Relaxed structures: Ti4CrMoNi2

In Ti4CrMoNi2, every Cr atom was replaced by Mn, Nb or W. Each began in the structure of Ti4CrMoNi2, and the atoms and the lattice relaxed within its symmetry.

Ti4CrMoNi2 (P4/mmm), relaxed in LDA (GPAW):
{"group": "P4/mmm", "cell": {"a": 4.261, "c": 5.859}, "sites": [["Cr", "1a", 0, 0, 0], ["Mo", "1c", 0.5, 0.5, 0], ["Ni", "1b", 0, 0, 0.5], ["Ni", "1d", 0.5, 0.5, 0.5], ["Ti", "4i", 0, 0.5, 0.2491]]}

Ti4CrMoNi2 (P4/mmm), relaxed in r2SCAN+rVV10 (our DFT code):
{"group": "P4/mmm", "cell": {"a": 4.322, "c": 5.971}, "sites": [["Cr", "1a", 0, 0, 0], ["Mo", "1c", 0.5, 0.5, 0], ["Ni", "1b", 0, 0, 0.5], ["Ni", "1d", 0.5, 0.5, 0.5], ["Ti", "4i", 0, 0.5, 0.2486]]}

Ti4CrMoNi2 (P4/mmm), relaxed in OFR2 (VASP):
{"group": "P4/mmm", "cell": {"a": 4.315, "c": 5.962}, "sites": [["Cr", "1a", 0, 0, 0], ["Mo", "1c", 0.5, 0.5, 0], ["Ni", "1b", 0, 0, 0.5], ["Ni", "1d", 0.5, 0.5, 0.5], ["Ti", "4i", 0, 0.5, 0.2483]]}

Ti4CrMoNi2 (P4/mmm), relaxed in HSE06 (our DFT code):
{"group": "P4/mmm", "cell": {"a": 4.324, "c": 5.996}, "sites": [["Cr", "1a", 0, 0, 0], ["Mo", "1c", 0.5, 0.5, 0], ["Ni", "1b", 0, 0, 0.5], ["Ni", "1d", 0.5, 0.5, 0.5], ["Ti", "4i", 0, 0.5, 0.2452]]}

Ti4MnMoNi2 (P4/mmm), relaxed in PBEsol (our DFT code):
{"group": "P4/mmm", "cell": {"a": 4.292, "c": 5.89}, "sites": [["Mn", "1a", 0, 0, 0], ["Mo", "1c", 0.5, 0.5, 0], ["Ni", "1b", 0, 0, 0.5], ["Ni", "1d", 0.5, 0.5, 0.5], ["Ti", "4i", 0, 0.5, 0.2465]]}

Ti4MnMoNi2 (P4/mmm), relaxed in r2SCAN+rVV10 (our DFT code):
{"group": "P4/mmm", "cell": {"a": 4.312, "c": 5.919}, "sites": [["Mn", "1a", 0, 0, 0], ["Mo", "1c", 0.5, 0.5, 0], ["Ni", "1b", 0, 0, 0.5], ["Ni", "1d", 0.5, 0.5, 0.5], ["Ti", "4i", 0, 0.5, 0.2466]]}

Ti4MnMoNi2 (P4/mmm), relaxed in OFR2 (VASP):
{"group": "P4/mmm", "cell": {"a": 4.306, "c": 5.913}, "sites": [["Mn", "1a", 0, 0, 0], ["Mo", "1c", 0.5, 0.5, 0], ["Ni", "1b", 0, 0, 0.5], ["Ni", "1d", 0.5, 0.5, 0.5], ["Ti", "4i", 0, 0.5, 0.2466]]}

Ti4MnMoNi2 (P4/mmm), relaxed in HSE06 (our DFT code):
{"group": "P4/mmm", "cell": {"a": 4.321, "c": 5.936}, "sites": [["Mn", "1a", 0, 0, 0], ["Mo", "1c", 0.5, 0.5, 0], ["Ni", "1b", 0, 0, 0.5], ["Ni", "1d", 0.5, 0.5, 0.5], ["Ti", "4i", 0, 0.5, 0.2433]]}

Ti4NbMoNi2 (P4/mmm), relaxed in PBEsol (our DFT code):
{"group": "P4/mmm", "cell": {"a": 4.387, "c": 6.046}, "sites": [["Mo", "1c", 0.5, 0.5, 0], ["Nb", "1a", 0, 0, 0], ["Ni", "1b", 0, 0, 0.5], ["Ni", "1d", 0.5, 0.5, 0.5], ["Ti", "4i", 0, 0.5, 0.2578]]}

Ti4NbMoNi2 (P4/mmm), relaxed in r2SCAN+rVV10 (our DFT code):
{"group": "P4/mmm", "cell": {"a": 4.401, "c": 6.102}, "sites": [["Mo", "1c", 0.5, 0.5, 0], ["Nb", "1a", 0, 0, 0], ["Ni", "1b", 0, 0, 0.5], ["Ni", "1d", 0.5, 0.5, 0.5], ["Ti", "4i", 0, 0.5, 0.2591]]}

Ti4NbMoNi2 (P4/mmm), relaxed in OFR2 (VASP):
{"group": "P4/mmm", "cell": {"a": 4.395, "c": 6.089}, "sites": [["Mo", "1c", 0.5, 0.5, 0], ["Nb", "1a", 0, 0, 0], ["Ni", "1b", 0, 0, 0.5], ["Ni", "1d", 0.5, 0.5, 0.5], ["Ti", "4i", 0, 0.5, 0.2586]]}

Ti4NbMoNi2 (P4/mmm), relaxed in HSE06 (our DFT code):
{"group": "P4/mmm", "cell": {"a": 4.404, "c": 6.141}, "sites": [["Mo", "1c", 0.5, 0.5, 0], ["Nb", "1a", 0, 0, 0], ["Ni", "1b", 0, 0, 0.5], ["Ni", "1d", 0.5, 0.5, 0.5], ["Ti", "4i", 0, 0.5, 0.2557]]}

Ti4MoWNi2 (P4/mmm), relaxed in PBEsol (our DFT code):
{"group": "P4/mmm", "cell": {"a": 4.377, "c": 5.979}, "sites": [["Mo", "1c", 0.5, 0.5, 0], ["Ni", "1b", 0, 0, 0.5], ["Ni", "1d", 0.5, 0.5, 0.5], ["Ti", "4i", 0, 0.5, 0.2534], ["W", "1a", 0, 0, 0]]}

Ti4MoWNi2 (P4/mmm), relaxed in r2SCAN+rVV10 (our DFT code):
{"group": "P4/mmm", "cell": {"a": 4.391, "c": 6.021}, "sites": [["Mo", "1c", 0.5, 0.5, 0], ["Ni", "1b", 0, 0, 0.5], ["Ni", "1d", 0.5, 0.5, 0.5], ["Ti", "4i", 0, 0.5, 0.2539], ["W", "1a", 0, 0, 0]]}

Ti4MoWNi2 (P4/mmm), relaxed in OFR2 (VASP):
{"group": "P4/mmm", "cell": {"a": 4.386, "c": 6.014}, "sites": [["Mo", "1c", 0.5, 0.5, 0], ["Ni", "1b", 0, 0, 0.5], ["Ni", "1d", 0.5, 0.5, 0.5], ["Ti", "4i", 0, 0.5, 0.2537], ["W", "1a", 0, 0, 0]]}

Ti4MoWNi2 (P4/mmm), relaxed in HSE06 (our DFT code):
{"group": "P4/mmm", "cell": {"a": 4.398, "c": 6.053}, "sites": [["Mo", "1c", 0.5, 0.5, 0], ["Ni", "1b", 0, 0, 0.5], ["Ni", "1d", 0.5, 0.5, 0.5], ["Ti", "4i", 0, 0.5, 0.2507], ["W", "1a", 0, 0, 0]]}
